V2MnIr2Ru (I4mm)

V2MnIr2Ru was built from V2MnRu3 (P4/mmm) by replacing 66.7% of the Ru by Ir in an ordered pattern.

The geometry is from PBEsol (our DFT code, 420 eV cutoff) under symmetry constraints. Values from the hybrid HSE06 (our DFT code) and the machine-learned potential PET-OMat-S follow a separate relaxation.

Computing times, on virtual CPUs of a shared AMD EPYC server
Method | k-points | One run
PBEsol (our DFT code) | 7×7×7 | 2.8 min on 1 CPU
r2SCAN (our DFT code) | 7×7×7 | 2.4 min on 1 CPU
MGGAC (VASP) | 7×7×7 | not given
HISS (our DFT code) | 7×7×7 | 2.2 min on 16 CPUs
HSE06 (our DFT code) | 7×7×7 | 2.1 min on 16 CPUs
PET-OMat-S | n/a | under 1 s on 1 CPU
PBEsol+DMFT (w2dynamics) | 8×8×8 | not given
One run is the wall time to compute the 12-atom cell from scratch, at fixed geometry with those k-points, plus any analysis of its bands, orbitals and charges, which differs between methods. DMFT's k-points and times are for primitive cells, which can have fewer atoms, and one run covers its bands and all the iterations of its loop.

A machine-learned potential finds that this structure, once disturbed, distorts and gains at least 55 meV per atom. The formation energy's elemental references include antiferromagnetic fcc Mn. HSE06 tends to make a metal's bands too wide and its moments too large, so a GGA is often nearer to measurement. The density of states is a broadened average over interpolated bands, and can be 20% or more from the value at the Fermi level itself. Bulk V2MnIr2Ru was computed with parallel spins. At its relaxed geometry under PBEsol, the lower of two antiparallel starts ends within 15 meV per magnetic atom, so the true order is left open.

The crystal is tetragonal, I4mm (No. 107), with a = 4.323 Å, c = 17.276 Å. Its sites are V 4b (0, 1/2, 0.1643), 4b (0, 1/2, 0.3364); Mn 4b (0, 1/2, 0.4997); Ir 2a (0, 0, 0.2477), 2a (0, 0, 0.0849), 2a (0, 0, 0.5870), 2a (0, 0, 0.9154); Ru 2a (0, 0, 0.7525), 2a (0, 0, 0.4115).

At 0 K, PBEsol finds it unstable, with imaginary vibration at the zone centre (down to 107i cm⁻¹), though r2SCAN in our DFT code finds no imaginary vibration at the zone centre.

Method | Formation energy (eV/atom) | Spin moment per atom (μB) | Volume per atom (Å³) | Density of states within 0.4 eV of E_F (states/eV per atom)
PBEsol | −0.202 | 0.63 | 13.45 | 1.21
HSE06 | n/a | 1.17 | n/a | 0.29
PET-OMat-S | −0.254 | n/a | 14.05 | n/a

It has no band gap in PBEsol, and the states at the Fermi level are mainly V d and Ir d. It has none in HISS or HSE06 either. Dynamical mean-field theory (PBEsol+DMFT in w2dynamics; U = 6 eV and J = 0.76 eV on Mn d; U = 4.7 eV and J = 0.62 eV on Ru d; U = 4.9 eV and J = 0.64 eV on V d) describes the paramagnet at 600 K. Such results depend on U and J. The paramagnet is a metal whose carriers scatter off the localised d electrons of Mn, so no mass enhancement is given. It has unscreened d moments of up to 3.6 μB.